Relaxed structures: HfTa3C2N2

A uniaxial stress strained HfTa3C2N2 along [0001]. Positive strain is tensile. The atoms and the rest of the lattice relaxed, so that the only stress is the imposed one.

HfTa3C2N2 (P3m1), -0.8% uniaxial strain along [0001], relaxed in PBE (VASP):
{"group": "P3m1", "cell": {"a": 3.093, "c": 11.273}, "sites": [["C", "1c", "2/3", "1/3", 0.375], ["C", "1c", "2/3", "1/3", 0.8704], ["Hf", "1a", 0, 0, 0.9992], ["N", "1b", "1/3", "2/3", 0.1265], ["N", "1b", "1/3", "2/3", 0.6258], ["Ta", "1a", 0, 0, 0.2515], ["Ta", "1a", 0, 0, 0.4995], ["Ta", "1a", 0, 0, 0.7522]]}

HfTa3C2N2 (P3m1), -1.6% uniaxial strain along [0001], relaxed in PBE (VASP):
{"group": "P3m1", "cell": {"a": 3.1, "c": 11.182}, "sites": [["C", "1c", "2/3", "1/3", 0.375], ["C", "1c", "2/3", "1/3", 0.8705], ["Hf", "1a", 0, 0, 0.9992], ["N", "1b", "1/3", "2/3", 0.1264], ["N", "1b", "1/3", "2/3", 0.6259], ["Ta", "1a", 0, 0, 0.2514], ["Ta", "1a", 0, 0, 0.4996], ["Ta", "1a", 0, 0, 0.7522]]}

HfTa3C2N2 (P3m1), -2.4% uniaxial strain along [0001], relaxed in PBE (VASP):
{"group": "P3m1", "cell": {"a": 3.107, "c": 11.091}, "sites": [["C", "1c", "2/3", "1/3", 0.3751], ["C", "1c", "2/3", "1/3", 0.8704], ["Hf", "1a", 0, 0, 0.9993], ["N", "1b", "1/3", "2/3", 0.1265], ["N", "1b", "1/3", "2/3", 0.6258], ["Ta", "1a", 0, 0, 0.2514], ["Ta", "1a", 0, 0, 0.4996], ["Ta", "1a", 0, 0, 0.752]]}

HfTa3C2N2 (P3m1), -2.4% uniaxial strain along [0001], other dimensions held, relaxed in PBE (VASP):
{"group": "P3m1", "cell": {"a": 3.085, "c": 11.091}, "sites": [["C", "1c", "2/3", "1/3", 0.375], ["C", "1c", "2/3", "1/3", 0.8706], ["Hf", "1a", 0, 0, 0.9993], ["N", "1b", "1/3", "2/3", 0.1264], ["N", "1b", "1/3", "2/3", 0.6259], ["Ta", "1a", 0, 0, 0.2512], ["Ta", "1a", 0, 0, 0.4996], ["Ta", "1a", 0, 0, 0.752]]}
